Relaxed structures: GdAu2Si2

One point defect at a time was put into GdAu2Si2: Si vacancy (5-fold site); Si-on-Au antisite (4-fold site). The perfect cell has 30 atoms. Its lattice was held, and the atoms relaxed.

GdAu2Si2 (P4/nmm), spin-polarized, relaxed in PBEsol:
{"group": "P4/nmm", "origin": 2, "cell": {"a": 4.26, "c": 10.149}, "sites": [["Au", "2a", 0.25, 0.75, 0], ["Au", "2c", 0.25, 0.25, 0.6292], ["Gd", "2c", 0.25, 0.25, 0.2502], ["Si", "2b", 0.25, 0.75, 0.5], ["Si", "2c", 0.25, 0.25, 0.8656]]}

A neutral Si vacancy (5-fold site) in GdAu2Si2 (P4/nmm), 30-atom cell, spin-polarized, relaxed in PBEsol (doubtful: a reported test of magnetic order or of stability may not show what is said of it):
29
Lattice="-4.2601 0 4.2601 -8.5202 0 -4.2601 0 -10.1486 0" pbc="T T T"
Au -8.619 -3.732 -2.171
Si -8.567 -1.293 -2.159
Au -6.391 -10.089 -2.136
Gd -8.455 -7.485 -2.076
Si -6.391 -4.952 -2.136
Au -10.662 -6.242 -0.066
Au -8.521 -10.077 -0.006
Au -4.223 -10.044 -0.005
Au -0.039 -10.044 -0.007
Si -10.68 -8.693 -0.042
Si -6.362 -8.693 0.031
Au -2.131 -7.982 -0.006
Si -4.187 -5.043 0.047
Si -8.521 -4.948 -0.006
Gd -10.638 -2.467 0.029
Gd -6.404 -2.467 -0.04
Gd -2.131 -2.452 -0.006
Au -6.38 -6.242 0.055
Si -2.086 -5.476 1.369
Au -2.144 -10.04 2.076
Gd -8.587 -7.485 2.065
Gd -4.261 -7.454 2.124
Au -4.261 -3.707 2.124
Si -8.475 -1.293 2.148
Si -4.261 -1.277 2.124
Au -6.378 -10.04 2.173
Au -8.423 -3.732 2.16
Si -6.435 -5.476 2.879
Si -4.335 -5.043 4.202

A neutral Si-on-Au antisite (4-fold site) in GdAu2Si2 (P4/nmm), 30-atom cell, spin-polarized, relaxed in PBEsol:
{"group": "C222", "cell": {"a": 6.025, "b": 18.074, "c": 10.149}, "sites": [["Au", "2b", 0, 0.5, 0], ["Au", "4g", 0, 0.1652, 0], ["Au", "4g", 0, 0.3328, 0], ["Au", "4k", 0.25, 0.25, 0.3717], ["Au", "8l", 0.248, 0.0822, 0.6319], ["Gd", "4k", 0.25, 0.25, 0.751], ["Gd", "8l", 0.2496, 0.0837, 0.2489], ["Si", "2a", 0, 0, 0], ["Si", "2c", 0, 0.5, 0.5], ["Si", "2d", 0, 0, 0.5], ["Si", "4h", 0, 0.1661, 0.5], ["Si", "4h", 0, 0.3349, 0.5], ["Si", "4k", 0.25, 0.25, 0.1345], ["Si", "8l", 0.249, 0.0831, 0.8677]]}
